Relaxed structures: GaP

In GaP, one P atom in 16 was replaced by Ge, Sb or Te. All runs used one cell of 32 atoms, in which the atoms and the lattice relaxed.

Ge substituting for P in GaP (F-43m), 1 in 16, relaxed in PBEsol (VASP):
{"group": "I-43m", "cell": {"a": 10.902}, "sites": [["Ga", "8c", 0.1268, 0.1268, 0.8732], ["Ga", "24g", 0.1242, 0.1242, 0.3745], ["Ge", "2a", 0, 0, 0], ["P", "6b", 0, 0, 0.5], ["P", "24g", 0.0006, 0.2512, 0.7488]]}

Sb substituting for P in GaP (F-43m), 1 in 16, relaxed in PBEsol (VASP):
{"group": "I-43m", "cell": {"a": 10.954}, "sites": [["Ga", "8c", 0.135, 0.135, 0.865], ["Ga", "24g", 0.1234, 0.1234, 0.3752], ["P", "6b", 0, 0, 0.5], ["P", "24g", 0.0001, 0.2529, 0.7471], ["Sb", "2a", 0, 0, 0]]}
